Computed properties of MgZr6Al (P4/mmm)

The starting structure is a calculated one from the Alexandria database (agm005773678).

PBEsol: plane-wave DFT (our DFT code), gave the structure
HSE06: hybrid DFT (our DFT code), relaxed for itself
PET-OMat-S: machine-learned potential, relaxed for itself
r2SCAN: meta-GGA DFT (our DFT code), relaxed for itself

Computing times, on virtual CPUs of a shared AMD EPYC server
Method | k-points | One run
PBEsol (our DFT code) | 8×8×4 | 25 s on 1 CPU
r2SCAN (our DFT code) | 8×8×4 | 41 s on 1 CPU
HSE06 (our DFT code) | 7×7×3 | 69 s on 4 CPUs
PET-OMat-S | n/a | under 1 s on 1 CPU
One run is the wall time to compute the 8-atom cell from scratch, at fixed geometry with those k-points, plus any analysis of its bands, orbitals and charges, which differs between methods.

HSE06 tends to make a metal's bands too wide and its moments too large, so a GGA is often nearer to measurement. The density of states is a broadened average over interpolated bands, and can be 20% or more from the value at the Fermi level itself.

The crystal is tetragonal (P4/mmm). Its primitive cell in extended XYZ format, in Å:
8
Lattice="4.3808 0 0 0 4.3808 0 0 0 8.724" pbc="T T T"
Mg 0 0 0
Al 0 0 4.362
Zr 2.19 2.19 0
Zr 2.19 2.19 4.362
Zr 0 2.19 2.242
Zr 0 2.19 6.482
Zr 2.19 0 2.242
Zr 2.19 0 6.482

Property | PBEsol | HSE06 | PET-OMat-S | r2SCAN
Formation energy (eV/atom) | −0.156 | −0.115 | −0.138 | −0.150
Volume per atom (Å³) | 20.93 | 21.59 | 21.72 | 21.70
Bulk modulus (GPa) | 95 | 92 | 85 | n/a
Density of states at E_F (states/eV per atom) | 0.84 | 0.70 | n/a | 0.83
Shear modulus (GPa) | 52 | 53 | 43 | n/a
Debye temperature from elasticity (K) | 355 | 360 | 327 | n/a
Highest phonon at Γ (cm⁻¹) | 266 | 261 | 261 | n/a

It has no band gap in PBEsol, and the states at the Fermi level are mainly Zr d. It has none in HSE06 either. The force field EAM disagrees on the shear modulus, giving 27 GPa.

At 0 K, PBEsol finds an imaginary vibration in a supercell of 576 atoms, which may only come from too few k-points, though PBEsol in the program VASP finds no imaginary vibration at the zone centre.